Li4AuInPb2 (R-3m)

Li4AuInPb2 was modelled from Li4AgInSn2 (R-3m; itself made from Li2ZnSn by substitution) by replacing Ag by Au, then replacing Sn by Pb.

We optimised the atoms and lattice with plane-wave PBE in VASP, keeping the symmetry. For comparison we relaxed it with the machine-learned potential PET-OMat-S.

Computing times, on virtual CPUs of a shared server
Method | k-points | One run
PBE (VASP) | 9×9×9 | 3 min on 2 CPUs
PET-OMat-S | n/a | under 1 s on 1 CPU
One run is the wall time to compute the 8-atom cell from scratch, at fixed geometry with those k-points, plus any analysis of its bands, orbitals and charges, which differs between methods.

The density of states is a broadened average over interpolated bands, and can be 20% or more from the value at the Fermi level itself.

Property | PBE | PET-OMat-S
Formation energy (eV/atom) | −0.334 | −0.338
Volume per atom (Å³) | 19.51 | 19.44
Bulk modulus (GPa) | n/a | 39
Density of states at E_F (states/eV per atom) | 0.32 | n/a

It has no band gap in PBE.

At 0 K, PET-OMat-S finds a vibration that is very soft or unstable.

data_Li4AuInPb2
_symmetry_space_group_name_H-M 'R-3m'
_symmetry_Int_Tables_number 166
_cell_length_a 4.796
_cell_length_b 4.796
_cell_length_c 23.499
_cell_angle_alpha 90
_cell_angle_beta 90
_cell_angle_gamma 120
loop_
_atom_site_label
_atom_site_fract_x
_atom_site_fract_y
_atom_site_fract_z
Li1 0 0 0.3714
Li2 0 0 0.1195
Au1 0 0 0
In1 0 0 0.5
Pb1 0 0 0.2504